Relaxed structures: LaCuO2

In LaCuO2, every La atom was replaced by Sc or Au. Each began in the structure of LaCuO2, and the atoms and the lattice relaxed within its symmetry.

AuCuO2 (R-3m), unstable to distortion according to a learned potential, relaxed in r2SCAN (VASP):
{"group": "R-3m", "cell": {"a": 3.488, "c": 16.213}, "sites": [["Au", "3b", 0, 0, 0.5], ["Cu", "3a", 0, 0, 0], ["O", "6c", 0, 0, 0.1107]]}

AuCuO2 (R-3m), held on the lattice of LaCuO2, relaxed in r2SCAN (VASP):
{"group": "R-3m", "cell": {"a": 3.843, "c": 16.948}, "sites": [["Au", "3b", 0, 0, 0.5], ["Cu", "3a", 0, 0, 0], ["O", "6c", 0, 0, 0.108]]}

AuCuO2 (R-3m), held on the lattice of LaCuO2, relaxed in PBEsol (VASP):
{"group": "R-3m", "cell": {"a": 3.819, "c": 16.806}, "sites": [["Au", "3b", 0, 0, 0.5], ["Cu", "3a", 0, 0, 0], ["O", "6c", 0, 0, 0.1089]]}
